Relaxed structures: In4NPAs2

In In4NPAs2, one As atom in 8 was replaced by Si, S or Ge. All runs used one cell of 32 atoms, in which the atoms and the lattice relaxed.

In4NPAs2 (P-42m), relaxed in r2SCAN (our DFT code):
{"group": "P-42m", "cell": {"a": 5.769, "c": 5.785}, "sites": [["As", "2f", 0, 0.5, 0.5], ["In", "4n", 0.228, 0.228, 0.2206], ["N", "1a", 0, 0, 0], ["P", "1d", 0.5, 0.5, 0]]}

In4NPAs2 (P-42m), relaxed in r2SCAN+SOC (our DFT code):
{"group": "P-42m", "cell": {"a": 5.768, "c": 5.783}, "sites": [["As", "2f", 0, 0.5, 0.5], ["In", "4n", 0.228, 0.228, 0.2206], ["N", "1a", 0, 0, 0], ["P", "1d", 0.5, 0.5, 0]]}

In4NPAs2 (P-42m), relaxed in HSE06 (our DFT code):
{"group": "P-42m", "cell": {"a": 5.762, "c": 5.778}, "sites": [["As", "2f", 0, 0.5, 0.5], ["In", "4n", 0.2278, 0.2278, 0.2203], ["N", "1a", 0, 0, 0], ["P", "1d", 0.5, 0.5, 0]]}

In4NPAs2 (P-42m), relaxed in LDA (CP2K):
{"group": "P-42m", "cell": {"a": 5.71, "c": 5.734}, "sites": [["As", "2f", 0, 0.5, 0.5], ["In", "4n", 0.2282, 0.2282, 0.2205], ["N", "1a", 0, 0, 0], ["P", "1d", 0.5, 0.5, 0]]}

Si substituting for As in In4NPAs2 (P-42m), 1 in 8, relaxed in r2SCAN (our DFT code):
{"group": "I222", "cell": {"a": 11.465, "b": 11.526, "c": 11.643}, "sites": [["As", "2a", 0, 0, 0], ["As", "2c", 0, 0, 0.5], ["As", "2d", 0, 0.5, 0], ["As", "8k", 0.2478, 0.2525, 0.5002], ["In", "8k", 0.1063, 0.364, 0.6408], ["In", "8k", 0.1147, 0.1348, 0.8607], ["In", "8k", 0.115, 0.1354, 0.36], ["In", "8k", 0.1151, 0.3625, 0.1389], ["N", "8k", 0.0011, 0.2475, 0.2477], ["P", "8k", 0.2481, 0.4995, 0.7493], ["Si", "2b", 0, 0.5, 0.5]]}

Si substituting for As in In4NPAs2 (P-42m), 1 in 8, relaxed in PBEsol (our DFT code):
{"group": "I222", "cell": {"a": 11.411, "b": 11.472, "c": 11.615}, "sites": [["As", "2a", 0, 0, 0], ["As", "2c", 0, 0, 0.5], ["As", "2d", 0, 0.5, 0], ["As", "8k", 0.2475, 0.2532, 0.5003], ["In", "8k", 0.1058, 0.3641, 0.6414], ["In", "8k", 0.1146, 0.1347, 0.8604], ["In", "8k", 0.115, 0.1355, 0.3599], ["In", "8k", 0.1153, 0.3622, 0.1388], ["N", "8k", 0.0012, 0.2474, 0.2475], ["P", "8k", 0.2479, 0.4995, 0.7494], ["Si", "2b", 0, 0.5, 0.5]]}

Si substituting for As in In4NPAs2 (P-42m), 1 in 8, relaxed in r2SCAN+SOC (our DFT code):
{"group": "I222", "cell": {"a": 11.463, "b": 11.522, "c": 11.638}, "sites": [["As", "2a", 0, 0, 0], ["As", "2c", 0, 0, 0.5], ["As", "2d", 0, 0.5, 0], ["As", "8k", 0.2479, 0.2524, 0.5003], ["In", "8k", 0.1064, 0.3641, 0.6407], ["In", "8k", 0.1146, 0.1348, 0.8607], ["In", "8k", 0.115, 0.1354, 0.36], ["In", "8k", 0.1151, 0.3626, 0.139], ["N", "8k", 0.001, 0.2475, 0.2477], ["P", "8k", 0.2481, 0.4995, 0.7493], ["Si", "2b", 0, 0.5, 0.5]]}

Si substituting for As in In4NPAs2 (P-42m), 1 in 8, relaxed in HSE06 (our DFT code):
{"group": "I222", "cell": {"a": 11.442, "b": 11.518, "c": 11.631}, "sites": [["As", "2a", 0, 0, 0], ["As", "2c", 0, 0, 0.5], ["As", "2d", 0, 0.5, 0], ["As", "8k", 0.2474, 0.2528, 0.5001], ["In", "8k", 0.1058, 0.3633, 0.6416], ["In", "8k", 0.1146, 0.1347, 0.8607], ["In", "8k", 0.1151, 0.1352, 0.3598], ["In", "8k", 0.1152, 0.3623, 0.1387], ["N", "8k", 0.0013, 0.2471, 0.2473], ["P", "8k", 0.2477, 0.4996, 0.7492], ["Si", "2b", 0, 0.5, 0.5]]}

Si substituting for As in In4NPAs2 (P-42m), 1 in 8, relaxed in LDA (CP2K):
{"group": "I222", "cell": {"a": 11.34, "b": 11.402, "c": 11.543}, "sites": [["As", "2a", 0, 0, 0], ["As", "2c", 0, 0, 0.5], ["As", "2d", 0, 0.5, 0], ["As", "8k", 0.2475, 0.2531, 0.5003], ["In", "8k", 0.1059, 0.3644, 0.641], ["In", "8k", 0.1148, 0.1346, 0.8606], ["In", "8k", 0.1152, 0.1353, 0.36], ["In", "8k", 0.1154, 0.3625, 0.1387], ["N", "8k", 0.0012, 0.2474, 0.2476], ["P", "8k", 0.2479, 0.4994, 0.7493], ["Si", "2b", 0, 0.5, 0.5]]}

S substituting for As in In4NPAs2 (P-42m), 1 in 8, relaxed in r2SCAN (our DFT code):
{"group": "I222", "cell": {"a": 11.459, "b": 11.573, "c": 11.594}, "sites": [["As", "2a", 0, 0, 0], ["As", "2c", 0, 0, 0.5], ["As", "2d", 0, 0.5, 0], ["As", "8k", 0.2474, 0.2517, 0.499], ["In", "8k", 0.1127, 0.362, 0.6421], ["In", "8k", 0.1136, 0.1359, 0.8602], ["In", "8k", 0.1145, 0.1349, 0.3591], ["In", "8k", 0.1148, 0.3629, 0.1385], ["N", "8k", 0.0013, 0.2503, 0.2501], ["P", "8k", 0.2475, 0.4991, 0.2514], ["S", "2b", 0, 0.5, 0.5]]}

S substituting for As in In4NPAs2 (P-42m), 1 in 8, relaxed in PBEsol (our DFT code):
{"group": "I222", "cell": {"a": 11.413, "b": 11.525, "c": 11.553}, "sites": [["As", "2a", 0, 0, 0], ["As", "2c", 0, 0, 0.5], ["As", "2d", 0, 0.5, 0], ["As", "8k", 0.2476, 0.2516, 0.4989], ["In", "8k", 0.1127, 0.3624, 0.6418], ["In", "8k", 0.1134, 0.1361, 0.8599], ["In", "8k", 0.1145, 0.1349, 0.3589], ["In", "8k", 0.1147, 0.3628, 0.1387], ["N", "8k", 0.0013, 0.2505, 0.2503], ["P", "8k", 0.2477, 0.499, 0.2513], ["S", "2b", 0, 0.5, 0.5]]}

S substituting for As in In4NPAs2 (P-42m), 1 in 8, relaxed in r2SCAN+SOC (our DFT code):
{"group": "I222", "cell": {"a": 11.456, "b": 11.569, "c": 11.59}, "sites": [["As", "2a", 0, 0, 0], ["As", "2c", 0, 0, 0.5], ["As", "2d", 0, 0.5, 0], ["As", "8k", 0.2474, 0.2517, 0.499], ["In", "8k", 0.1127, 0.362, 0.6421], ["In", "8k", 0.1136, 0.1359, 0.8602], ["In", "8k", 0.1145, 0.1349, 0.3591], ["In", "8k", 0.1148, 0.3629, 0.1385], ["N", "8k", 0.0013, 0.2503, 0.2501], ["P", "8k", 0.2475, 0.4991, 0.2514], ["S", "2b", 0, 0.5, 0.5]]}

S substituting for As in In4NPAs2 (P-42m), 1 in 8, relaxed in HSE06 (our DFT code):
{"group": "I222", "cell": {"a": 11.449, "b": 11.557, "c": 11.58}, "sites": [["As", "2a", 0, 0, 0], ["As", "2c", 0, 0, 0.5], ["As", "2d", 0, 0.5, 0], ["As", "8k", 0.2475, 0.2517, 0.499], ["In", "8k", 0.1127, 0.362, 0.6421], ["In", "8k", 0.1135, 0.136, 0.8601], ["In", "8k", 0.1144, 0.135, 0.359], ["In", "8k", 0.1146, 0.3628, 0.1387], ["N", "8k", 0.0012, 0.2504, 0.2502], ["P", "8k", 0.2476, 0.4991, 0.2513], ["S", "2b", 0, 0.5, 0.5]]}

S substituting for As in In4NPAs2 (P-42m), 1 in 8, relaxed in LDA (CP2K):
{"group": "I222", "cell": {"a": 11.342, "b": 11.453, "c": 11.482}, "sites": [["As", "2a", 0, 0, 0], ["As", "2c", 0, 0, 0.5], ["As", "2d", 0, 0.5, 0], ["As", "8k", 0.2477, 0.2516, 0.4989], ["In", "8k", 0.1128, 0.3627, 0.6414], ["In", "8k", 0.1135, 0.1359, 0.86], ["In", "8k", 0.1147, 0.1347, 0.3591], ["In", "8k", 0.1149, 0.363, 0.1386], ["N", "8k", 0.0014, 0.2505, 0.2503], ["P", "8k", 0.2477, 0.4989, 0.2514], ["S", "2b", 0, 0.5, 0.5]]}

Ge substituting for As in In4NPAs2 (P-42m), 1 in 8, relaxed in r2SCAN (our DFT code):
{"group": "I222", "cell": {"a": 11.46, "b": 11.547, "c": 11.662}, "sites": [["As", "2a", 0, 0, 0], ["As", "2c", 0, 0, 0.5], ["As", "2d", 0, 0.5, 0], ["As", "8k", 0.2472, 0.2528, 0.5001], ["Ge", "2b", 0, 0.5, 0.5], ["In", "8k", 0.1068, 0.3623, 0.6431], ["In", "8k", 0.1148, 0.1351, 0.3598], ["In", "8k", 0.115, 0.1342, 0.8613], ["In", "8k", 0.1153, 0.3623, 0.1382], ["N", "8k", 0.0013, 0.2466, 0.2466], ["P", "8k", 0.2479, 0.4997, 0.7497]]}

Ge substituting for As in In4NPAs2 (P-42m), 1 in 8, relaxed in PBEsol (our DFT code):
{"group": "I222", "cell": {"a": 11.399, "b": 11.497, "c": 11.639}, "sites": [["As", "2a", 0, 0, 0], ["As", "2c", 0, 0, 0.5], ["As", "2d", 0, 0.5, 0], ["As", "8k", 0.2467, 0.2536, 0.5], ["Ge", "2b", 0, 0.5, 0.5], ["In", "8k", 0.1061, 0.362, 0.6439], ["In", "8k", 0.1149, 0.1351, 0.3597], ["In", "8k", 0.115, 0.1339, 0.861], ["In", "8k", 0.1154, 0.3618, 0.138], ["N", "8k", 0.0016, 0.2462, 0.2463], ["P", "8k", 0.2475, 0.4997, 0.7498]]}

Ge substituting for As in In4NPAs2 (P-42m), 1 in 8, relaxed in r2SCAN+SOC (our DFT code):
{"group": "I222", "cell": {"a": 11.459, "b": 11.544, "c": 11.653}, "sites": [["As", "2a", 0, 0, 0], ["As", "2c", 0, 0, 0.5], ["As", "2d", 0, 0.5, 0], ["As", "8k", 0.2474, 0.2526, 0.5001], ["Ge", "2b", 0, 0.5, 0.5], ["In", "8k", 0.1069, 0.3622, 0.6428], ["In", "8k", 0.1149, 0.1351, 0.3598], ["In", "8k", 0.1149, 0.1342, 0.8613], ["In", "8k", 0.1151, 0.3624, 0.1384], ["N", "8k", 0.0013, 0.2466, 0.2467], ["P", "8k", 0.2479, 0.4997, 0.7496]]}

Ge substituting for As in In4NPAs2 (P-42m), 1 in 8, relaxed in HSE06 (our DFT code):
{"group": "I222", "cell": {"a": 11.44, "b": 11.541, "c": 11.647}, "sites": [["As", "2a", 0, 0, 0], ["As", "2c", 0, 0, 0.5], ["As", "2d", 0, 0.5, 0], ["As", "8k", 0.247, 0.2529, 0.5], ["Ge", "2b", 0, 0.5, 0.5], ["In", "8k", 0.1063, 0.3615, 0.6437], ["In", "8k", 0.1149, 0.1349, 0.3596], ["In", "8k", 0.1149, 0.1341, 0.8613], ["In", "8k", 0.1153, 0.3621, 0.1381], ["N", "8k", 0.0015, 0.2463, 0.2463], ["P", "8k", 0.2476, 0.4998, 0.7495]]}

Ge substituting for As in In4NPAs2 (P-42m), 1 in 8, relaxed in LDA (CP2K):
{"group": "I222", "cell": {"a": 11.33, "b": 11.425, "c": 11.562}, "sites": [["As", "2a", 0, 0, 0], ["As", "2c", 0, 0, 0.5], ["As", "2d", 0, 0.5, 0], ["As", "8k", 0.2469, 0.2533, 0.5001], ["Ge", "2b", 0, 0.5, 0.5], ["In", "8k", 0.1062, 0.3626, 0.643], ["In", "8k", 0.1151, 0.1349, 0.3599], ["In", "8k", 0.1151, 0.1339, 0.8612], ["In", "8k", 0.1155, 0.3622, 0.1381], ["N", "8k", 0.0015, 0.2464, 0.2465], ["P", "8k", 0.2475, 0.4997, 0.7495]]}
